Computed properties of InAu2Sb2 (I4/mmm)

InAu2Sb2 was built from LiAu2P2 (I4/mmm; itself made from LiCu2P2 by substitution) by replacing P by Sb, then replacing Li by In.

We optimised the atoms and lattice with plane-wave PBE in VASP, keeping the symmetry.

Computing times, on virtual CPUs of a shared Intel Xeon (Granite Rapids) server
Method | k-points | One run
PBE (VASP) | 9×9×9 | not given
r2SCAN+SOC (our DFT code) | 9×9×9 | 6.9 min on 2 CPUs
One run is the wall time to compute the 5-atom cell from scratch, at fixed geometry with those k-points, plus any analysis of its bands, orbitals and charges, which differs between methods.

A machine-learned potential finds that this structure, once disturbed, distorts and gains at least 98 meV per atom. The density of states is a broadened average over interpolated bands, and can be 20% or more from the value at the Fermi level itself.

Property | PBE
Formation energy (eV/atom) | 0.040
Volume per atom (Å³) | 26.68
Density of states at E_F (states/eV per atom) | 0.35

It has no band gap in PBE. PBEsol in our DFT code has no result, as it relaxes the crystal to another structure. Local-orbital PBE in the program CP2K has no result, as it relaxes the crystal to another structure.

In PBE it is unstable against its elements.

The crystal is tetragonal (I4/mmm). Its primitive cell in JSON:
{"lattice_angstrom": [[0.0, -4.6768, 0.0], [-4.6768, 0.0, 0.0], [2.3384, -2.3384, -6.0996]], "species": ["In", "Sb", "Sb", "Au", "Au"], "fractional": [[0.0, 0.0, 0.0], [0.6215, 0.3785, 0.7571], [0.3785, 0.6215, 0.2429], [0.75, 0.75, 0.5], [0.25, 0.25, 0.5]]}